Relaxed structures: TiNi4Au

Hydrostatic pressure was applied to TiNi4Au. The atoms and the lattice relaxed at each pressure.

TiNi4Au (F-43m), relaxed in PBEsol (Quantum ESPRESSO):
{"group": "F-43m", "cell": {"a": 6.617}, "sites": [["Au", "4c", 0.25, 0.25, 0.25], ["Ni", "16e", 0.125, 0.125, 0.625], ["Ti", "4a", 0, 0, 0]]}

TiNi4Au (F-43m), relaxed in optB88-vdW (VASP):
{"group": "F-43m", "cell": {"a": 6.704}, "sites": [["Au", "4c", 0.25, 0.25, 0.25], ["Ni", "16e", 0.1251, 0.1251, 0.6251], ["Ti", "4a", 0, 0, 0]]}

TiNi4Au (F-43m), relaxed in OFR2 (VASP):
{"group": "F-43m", "cell": {"a": 6.62}, "sites": [["Au", "4c", 0.25, 0.25, 0.25], ["Ni", "16e", 0.125, 0.125, 0.625], ["Ti", "4a", 0, 0, 0]]}

TiNi4Au (F-43m), at 2.5 GPa, relaxed in r2SCAN (VASP):
{"group": "F-43m", "cell": {"a": 6.621}, "sites": [["Au", "4c", 0.25, 0.25, 0.25], ["Ni", "16e", 0.125, 0.125, 0.625], ["Ti", "4a", 0, 0, 0]]}

TiNi4Au (F-43m), at 2.5 GPa, relaxed in PBEsol (Quantum ESPRESSO):
{"group": "F-43m", "cell": {"a": 6.592}, "sites": [["Au", "4c", 0.25, 0.25, 0.25], ["Ni", "16e", 0.125, 0.125, 0.625], ["Ti", "4a", 0, 0, 0]]}

TiNi4Au (F-43m), at 2.5 GPa, relaxed in optB88-vdW (VASP):
{"group": "F-43m", "cell": {"a": 6.676}, "sites": [["Au", "4c", 0.25, 0.25, 0.25], ["Ni", "16e", 0.1251, 0.1251, 0.6251], ["Ti", "4a", 0, 0, 0]]}

TiNi4Au (F-43m), at 2.5 GPa, relaxed in OFR2 (VASP):
{"group": "F-43m", "cell": {"a": 6.596}, "sites": [["Au", "4c", 0.25, 0.25, 0.25], ["Ni", "16e", 0.125, 0.125, 0.625], ["Ti", "4a", 0, 0, 0]]}

TiNi4Au (F-43m), at 5 GPa, relaxed in r2SCAN (VASP):
{"group": "F-43m", "cell": {"a": 6.597}, "sites": [["Au", "4c", 0.25, 0.25, 0.25], ["Ni", "16e", 0.125, 0.125, 0.625], ["Ti", "4a", 0, 0, 0]]}

TiNi4Au (F-43m), at 5 GPa, relaxed in PBEsol (Quantum ESPRESSO):
{"group": "F-43m", "cell": {"a": 6.569}, "sites": [["Au", "4c", 0.25, 0.25, 0.25], ["Ni", "16e", 0.125, 0.125, 0.625], ["Ti", "4a", 0, 0, 0]]}

TiNi4Au (F-43m), at 5 GPa, relaxed in optB88-vdW (VASP):
{"group": "F-43m", "cell": {"a": 6.649}, "sites": [["Au", "4c", 0.25, 0.25, 0.25], ["Ni", "16e", 0.1251, 0.1251, 0.6251], ["Ti", "4a", 0, 0, 0]]}

TiNi4Au (F-43m), at 5 GPa, relaxed in OFR2 (VASP):
{"group": "F-43m", "cell": {"a": 6.572}, "sites": [["Au", "4c", 0.25, 0.25, 0.25], ["Ni", "16e", 0.125, 0.125, 0.625], ["Ti", "4a", 0, 0, 0]]}

TiNi4Au (F-43m), at 7.5 GPa, relaxed in r2SCAN (VASP):
{"group": "F-43m", "cell": {"a": 6.574}, "sites": [["Au", "4c", 0.25, 0.25, 0.25], ["Ni", "16e", 0.125, 0.125, 0.625], ["Ti", "4a", 0, 0, 0]]}

TiNi4Au (F-43m), at 7.5 GPa, relaxed in PBEsol (Quantum ESPRESSO):
{"group": "F-43m", "cell": {"a": 6.546}, "sites": [["Au", "4c", 0.25, 0.25, 0.25], ["Ni", "16e", 0.125, 0.125, 0.625], ["Ti", "4a", 0, 0, 0]]}

TiNi4Au (F-43m), at 7.5 GPa, relaxed in optB88-vdW (VASP):
{"group": "F-43m", "cell": {"a": 6.624}, "sites": [["Au", "4c", 0.25, 0.25, 0.25], ["Ni", "16e", 0.1251, 0.1251, 0.6251], ["Ti", "4a", 0, 0, 0]]}

TiNi4Au (F-43m), at 7.5 GPa, relaxed in OFR2 (VASP):
{"group": "F-43m", "cell": {"a": 6.55}, "sites": [["Au", "4c", 0.25, 0.25, 0.25], ["Ni", "16e", 0.125, 0.125, 0.625], ["Ti", "4a", 0, 0, 0]]}

TiNi4Au (F-43m), at 10 GPa, relaxed in r2SCAN (VASP):
{"group": "F-43m", "cell": {"a": 6.552}, "sites": [["Au", "4c", 0.25, 0.25, 0.25], ["Ni", "16e", 0.125, 0.125, 0.625], ["Ti", "4a", 0, 0, 0]]}

TiNi4Au (F-43m), at 10 GPa, relaxed in PBEsol (Quantum ESPRESSO):
{"group": "F-43m", "cell": {"a": 6.525}, "sites": [["Au", "4c", 0.25, 0.25, 0.25], ["Ni", "16e", 0.125, 0.125, 0.625], ["Ti", "4a", 0, 0, 0]]}

TiNi4Au (F-43m), at 10 GPa, relaxed in optB88-vdW (VASP):
{"group": "F-43m", "cell": {"a": 6.6}, "sites": [["Au", "4c", 0.25, 0.25, 0.25], ["Ni", "16e", 0.1251, 0.1251, 0.6251], ["Ti", "4a", 0, 0, 0]]}

TiNi4Au (F-43m), at 10 GPa, relaxed in OFR2 (VASP):
{"group": "F-43m", "cell": {"a": 6.529}, "sites": [["Au", "4c", 0.25, 0.25, 0.25], ["Ni", "16e", 0.125, 0.125, 0.625], ["Ti", "4a", 0, 0, 0]]}
